Relaxed structures: Ti3O

Biaxial strain was applied to Ti3O in the (0001) plane. Positive strain is tensile. The atoms and the rest of the lattice relaxed, so that the only stress is the imposed one.

Ti3O (P312), relaxed in PBEsol (Quantum ESPRESSO):
{"group": "P312", "cell": {"a": 5.097, "c": 14.093}, "sites": [["O", "1b", 0, 0, 0.5], ["O", "1d", "1/3", "2/3", 0.5], ["O", "2h", "1/3", "2/3", 0.1669], ["O", "2i", "2/3", "1/3", 0.167], ["Ti", "6l", 0.0054, 0.3328, 0.5877], ["Ti", "6l", 0.3382, 0.0001, 0.9207], ["Ti", "6l", 0.3389, 0.0005, 0.2548]]}

Ti3O (P312), -2% biaxial strain in the (0001) plane, relaxed in PBEsol (Quantum ESPRESSO):
{"group": "P312", "cell": {"a": 4.996, "c": 14.26}, "sites": [["O", "1b", 0, 0, 0.5], ["O", "1d", "1/3", "2/3", 0.5], ["O", "2h", "1/3", "2/3", 0.1668], ["O", "2i", "2/3", "1/3", 0.167], ["Ti", "6l", 0.0035, 0.333, 0.5882], ["Ti", "6l", 0.3366, 0, 0.9213], ["Ti", "6l", 0.3371, 0.0003, 0.2554]]}

Ti3O (P312), -1% biaxial strain in the (0001) plane, relaxed in PBEsol (Quantum ESPRESSO):
{"group": "P312", "cell": {"a": 5.047, "c": 14.175}, "sites": [["O", "1b", 0, 0, 0.5], ["O", "1d", "1/3", "2/3", 0.5], ["O", "2h", "1/3", "2/3", 0.1669], ["O", "2i", "2/3", "1/3", 0.167], ["Ti", "6l", 0.0044, 0.3329, 0.588], ["Ti", "6l", 0.3374, 0, 0.921], ["Ti", "6l", 0.3379, 0.0004, 0.2551]]}

Ti3O (P312), +1% biaxial strain in the (0001) plane, relaxed in PBEsol (Quantum ESPRESSO):
{"group": "P312", "cell": {"a": 5.148, "c": 14.014}, "sites": [["O", "1b", 0, 0, 0.5], ["O", "1d", "1/3", "2/3", 0.5], ["O", "2h", "1/3", "2/3", 0.1669], ["O", "2i", "2/3", "1/3", 0.167], ["Ti", "6l", 0.0065, 0.3327, 0.5874], ["Ti", "6l", 0.3391, 0.0001, 0.9203], ["Ti", "6l", 0.3399, 0.0006, 0.2546]]}

Ti3O (P312), +2% biaxial strain in the (0001) plane, relaxed in PBEsol (Quantum ESPRESSO):
{"group": "P312", "cell": {"a": 5.199, "c": 13.936}, "sites": [["O", "1b", 0, 0, 0.5], ["O", "1d", "1/3", "2/3", 0.5], ["O", "2h", "1/3", "2/3", 0.1669], ["O", "2i", "2/3", "1/3", 0.167], ["Ti", "6l", 0.0076, 0.3327, 0.5871], ["Ti", "6l", 0.34, 0.0001, 0.9199], ["Ti", "6l", 0.3409, 0.0006, 0.2543]]}

Ti3O (P312), +2% biaxial strain in the (0001) plane, other dimensions held, relaxed in PBEsol (Quantum ESPRESSO):
{"group": "P312", "cell": {"a": 5.199, "c": 14.092}, "sites": [["O", "1b", 0, 0, 0.5], ["O", "1d", "1/3", "2/3", 0.5], ["O", "2h", "1/3", "2/3", 0.1669], ["O", "2i", "2/3", "1/3", 0.167], ["Ti", "6l", 0.0079, 0.3327, 0.5871], ["Ti", "6l", 0.3403, 0.0001, 0.92], ["Ti", "6l", 0.3413, 0.0007, 0.2543]]}
